Relaxed structures: Ga3AlP4

One point defect at a time was put into Ga3AlP4: Al-on-P antisite (next to 4 Ga); Ga vacancy (site 2 of 2); Ga interstitial. The perfect cell has 32 atoms. Its lattice was held, and the atoms relaxed.

A neutral Al-on-P antisite (next to 4 Ga) in Ga3AlP4 (Pmm2), 32-atom cell, spin-polarized, relaxed in PBEsol (VASP):
{"group": "Fmm2", "cell": {"a": 15.406, "b": 15.413, "c": 10.879}, "sites": [["Al", "4a", 0, 0, 0.3752], ["Al", "16e", 0.1252, 0.2485, 0.4984], ["Ga", "8c", 0, 0.1239, 0.7506], ["Ga", "8c", 0, 0.1286, 0.241], ["Ga", "8d", 0.1248, 0, 0.9996], ["Ga", "8d", 0.1288, 0, 0.5081], ["Ga", "16e", 0.2488, 0.125, 0.2519], ["P", "4a", 0, 0, 0.8759], ["P", "8b", 0.25, 0.25, 0.3748], ["P", "8c", 0, 0.25, 0.8732], ["P", "8d", 0.2499, 0, 0.376], ["P", "16e", 0.1261, 0.1256, 0.6285], ["P", "16e", 0.1267, 0.1258, 0.1217]]}

A neutral Ga vacancy (site 2 of 2) in Ga3AlP4 (Pmm2), 32-atom cell, spin-polarized, relaxed in PBEsol (VASP):
{"group": "Fmm2", "cell": {"a": 15.406, "b": 15.413, "c": 10.879}, "sites": [["Al", "8b", 0.25, 0.25, 0.1247], ["Al", "8c", 0, 0.2461, 0.626], ["Ga", "4a", 0, 0, 0.1255], ["Ga", "8d", 0.2466, 0, 0.6241], ["Ga", "16e", 0.1225, 0.1235, 0.8718], ["Ga", "16e", 0.124, 0.1223, 0.3782], ["P", "8c", 0, 0.1162, 0.7428], ["P", "8c", 0, 0.1259, 0.2504], ["P", "8d", 0.1177, 0, 0.5075], ["P", "8d", 0.1259, 0, 0.0002], ["P", "16e", 0.1244, 0.2499, 0.9985], ["P", "16e", 0.25, 0.1241, 0.751]]}

A neutral Ga interstitial in Ga3AlP4 (Pmm2), 32-atom cell, spin-polarized, relaxed in PBEsol (VASP):
{"group": "Fmm2", "cell": {"a": 15.406, "b": 15.413, "c": 10.879}, "sites": [["Al", "8d", 0.125, 0, 0.9988], ["Al", "8d", 0.1318, 0, 0.4909], ["Ga", "4a", 0, 0, 0.6351], ["Ga", "8c", 0, 0.123, 0.2459], ["Ga", "8c", 0, 0.1405, 0.7617], ["Ga", "16e", 0.1271, 0.2499, 0.5015], ["Ga", "16e", 0.2493, 0.1262, 0.2489], ["P", "4a", 0, 0, 0.3717], ["P", "4a", 0, 0, 0.874], ["P", "8b", 0.25, 0.25, 0.3746], ["P", "8c", 0, 0.2398, 0.3841], ["P", "8d", 0.2457, 0, 0.8683], ["P", "16e", 0.1252, 0.1249, 0.1232], ["P", "16e", 0.1256, 0.1255, 0.6255]]}
